Relaxed structures: Fe5Pt4Pd

In Fe5Pt4Pd, one Fe atom in 20 (next to 4 Fe, 2 Pd and 6 Pt) was replaced by Al or Cr. All runs used one cell of 40 atoms, in which the atoms and the lattice relaxed.

Fe5Pt4Pd (P2/m), spin-polarized, relaxed in r2SCAN:
{"group": "P2/m", "cell": {"a": 4.611, "b": 2.735, "c": 11.071, "beta": 95.79}, "sites": [["Fe", "1d", 0.5, 0, 0], ["Fe", "2m", 0.0887, 0, 0.7973], ["Fe", "2m", 0.3007, 0, 0.3987], ["Pd", "1b", 0, 0.5, 0], ["Pt", "2n", 0.2005, 0.5, 0.5993], ["Pt", "2n", 0.4077, 0.5, 0.1967]]}

Fe5Pt4Pd (P2/m), spin-polarized, relaxed in HSE06:
{"group": "P2/m", "cell": {"a": 4.574, "b": 2.826, "c": 11.028, "beta": 92.67}, "sites": [["Fe", "1d", 0.5, 0, 0], ["Fe", "2m", 0.1016, 0, 0.7932], ["Fe", "2m", 0.2532, 0, 0.3854], ["Pd", "1b", 0, 0.5, 0], ["Pt", "2n", 0.2454, 0.5, 0.5868], ["Pt", "2n", 0.3991, 0.5, 0.196]]}

Fe5Pt4Pd (P2/m), spin-polarized, relaxed in HISS:
{"group": "P2/m", "cell": {"a": 4.548, "b": 2.86, "c": 11.255, "beta": 90.99}, "sites": [["Fe", "1d", 0.5, 0, 0], ["Fe", "2m", 0.0716, 0, 0.7974], ["Fe", "2m", 0.3059, 0, 0.3986], ["Pd", "1b", 0, 0.5, 0], ["Pt", "2n", 0.1952, 0.5, 0.5994], ["Pt", "2n", 0.4275, 0.5, 0.1955]]}

Al substituting for Fe (next to 4 Fe, 2 Pd and 6 Pt) in Fe5Pt4Pd (P2/m), 1 in 20, spin-polarized, relaxed in r2SCAN:
40
Lattice="-4.5908 5.5064 -0.0538 -4.5908 -5.5064 -0.0538 3.5159 0 11.0603" pbc="T T T"
Pd -4.563 -4.133 -0.035
Fe -6.79 -2.632 -0.04
Fe -6.79 2.632 -0.04
Pd -4.563 4.133 -0.035
Fe -2.183 0 0.073
Pt -2.926 -4.139 2.146
Pt -2.896 -1.39 2.12
Fe -5.194 0 2.139
Pt -2.896 1.39 2.12
Pt -2.926 4.139 2.146
Fe -5.192 -2.703 2.167
Fe -5.192 2.703 2.167
Fe -0.587 0 2.299
Pt -5.966 -1.369 4.345
Fe -3.704 0 4.263
Pt -5.966 1.369 4.345
Fe -3.684 -2.802 4.352
Pt -1.403 -1.387 4.412
Fe 0.908 0 4.43
Pt -1.403 1.387 4.412
Fe -3.684 2.802 4.352
Pt -4.339 -1.371 6.539
Fe -2.129 0 6.501
Pt -4.339 1.371 6.539
Fe -2.112 -2.862 6.568
Fe -6.703 0 6.559
Fe -2.112 2.862 6.568
Pt 0.148 -1.384 6.67
Pt 0.148 1.384 6.67
Pt -2.653 -1.379 8.749
Fe -5.028 0 8.747
Pt -2.653 1.379 8.749
Fe -0.44 -2.916 8.785
Al -0.427 0 8.785
Fe -0.44 2.916 8.785
Pt -2.804 -4.123 8.886
Pt -2.804 4.123 8.886
Pd -0.929 -1.383 10.922
Pd -0.929 1.383 10.922
Fe -3.278 0 10.971

Al substituting for Fe (next to 4 Fe, 2 Pd and 6 Pt) in Fe5Pt4Pd (P2/m), 1 in 20, spin-polarized, relaxed in PBEsol:
40
Lattice="-4.5768 5.386 0.0049 -4.5768 -5.386 0.0049 3.366 0 10.8762" pbc="T T T"
Pd -4.554 -4.041 0.006
Fe -6.831 -2.669 0.029
Fe -6.831 2.669 0.029
Pd -4.554 4.041 0.006
Fe -2.213 0 0.086
Pt -2.967 -4.043 2.16
Fe -5.251 -2.683 2.187
Pt -2.976 -1.35 2.166
Fe -5.255 0 2.181
Fe -0.68 0 2.188
Pt -2.976 1.35 2.166
Fe -5.251 2.683 2.187
Pt -2.967 4.043 2.16
Fe -3.699 -2.701 4.35
Pt -1.404 -1.35 4.35
Fe -3.692 0 4.344
Pt -1.404 1.35 4.35
Fe -3.699 2.701 4.35
Pt -5.989 -1.344 4.363
Fe 0.881 0 4.35
Pt -5.989 1.344 4.363
Fe -2.124 -2.712 6.529
Pt 0.153 -1.352 6.539
Pt -4.405 -1.344 6.527
Fe -2.164 0 6.459
Pt -4.405 1.344 6.527
Pt 0.153 1.352 6.539
Fe -2.124 2.712 6.529
Fe -6.707 0 6.556
Fe -0.536 -2.793 8.689
Pt -2.794 -1.35 8.702
Fe -5.112 0 8.698
Al -0.531 0 8.69
Pt -2.794 1.35 8.702
Fe -0.536 2.793 8.689
Pt -2.844 -4.036 8.759
Pt -2.844 4.036 8.759
Pd -1.159 -1.35 10.854
Fe -3.464 0 10.878
Pd -1.159 1.35 10.854

Cr substituting for Fe (next to 4 Fe, 2 Pd and 6 Pt) in Fe5Pt4Pd (P2/m), 1 in 20, spin-polarized, relaxed in r2SCAN:
40
Lattice="-4.6078 5.4931 -0.0419 -4.6078 -5.4931 -0.0419 3.5001 0 11.0559" pbc="T T T"
Fe -6.871 -2.654 -0.052
Fe -6.871 2.654 -0.052
Pd -4.606 -4.123 -0.018
Fe -2.237 0 0.041
Pd -4.606 4.123 -0.018
Pt -2.934 -4.127 2.147
Pt -2.909 -1.382 2.123
Pt -2.909 1.382 2.123
Pt -2.934 4.127 2.147
Fe -5.212 -2.718 2.207
Fe -5.217 0 2.179
Fe -5.212 2.718 2.207
Fe -0.596 0 2.292
Fe -3.697 -2.779 4.345
Fe -3.712 0 4.287
Fe -3.697 2.779 4.345
Pt -5.994 -1.368 4.365
Pt -1.409 -1.38 4.419
Fe 0.916 0 4.415
Pt -5.994 1.368 4.365
Pt -1.409 1.38 4.419
Pt -4.349 -1.369 6.545
Fe -2.117 0 6.537
Pt -4.349 1.369 6.545
Fe -2.091 -2.831 6.6
Pt 0.188 -1.383 6.632
Fe -6.718 0 6.577
Pt 0.188 1.383 6.632
Fe -2.091 2.831 6.6
Fe -0.472 -2.86 8.784
Pt -2.725 -1.377 8.782
Fe -5.075 0 8.755
Cr -0.459 0 8.801
Pt -2.725 1.377 8.782
Fe -0.472 2.86 8.784
Pt -2.805 -4.111 8.873
Pt -2.805 4.111 8.873
Pd -1.038 -1.387 10.99
Fe -3.357 0 10.981
Pd -1.038 1.387 10.99

Cr substituting for Fe (next to 4 Fe, 2 Pd and 6 Pt) in Fe5Pt4Pd (P2/m), 1 in 20, spin-polarized, relaxed in PBEsol (doubtful):
40
Lattice="-4.5846 5.3661 0.0215 -4.5846 -5.3661 0.0215 3.3322 0 10.861" pbc="T T T"
Pd -4.584 -4.027 0.023
Fe -6.87 -2.669 0.037
Fe -2.285 0 0.024
Fe -6.87 2.669 0.037
Pd -4.584 4.027 0.023
Pt -2.987 -4.025 2.167
Fe -5.273 -2.679 2.212
Pt -2.984 -1.342 2.167
Fe -5.273 0 2.216
Fe -0.684 0 2.2
Pt -2.984 1.342 2.167
Fe -5.273 2.679 2.212
Pt -2.987 4.025 2.167
Fe -3.723 0 4.345
Fe 0.868 0 4.332
Fe -3.717 -2.687 4.356
Pt -6.011 -1.341 4.385
Pt -1.428 -1.341 4.364
Pt -6.011 1.341 4.385
Pt -1.428 1.341 4.364
Fe -3.717 2.687 4.356
Fe -2.135 -2.699 6.538
Pt -4.418 -1.34 6.543
Pt 0.153 -1.341 6.534
Fe -2.137 0 6.535
Pt -4.418 1.34 6.543
Pt 0.153 1.341 6.534
Fe -2.135 2.699 6.538
Fe -6.707 0 6.565
Pt -2.856 -4.027 8.74
Fe -0.555 -2.703 8.695
Pt -2.83 -1.339 8.727
Fe -5.14 0 8.719
Cr -0.554 0 8.684
Pt -2.83 1.339 8.727
Fe -0.555 2.703 8.695
Pt -2.856 4.027 8.74
Pd -1.242 -1.342 10.876
Fe -3.549 0 10.891
Pd -1.242 1.342 10.876
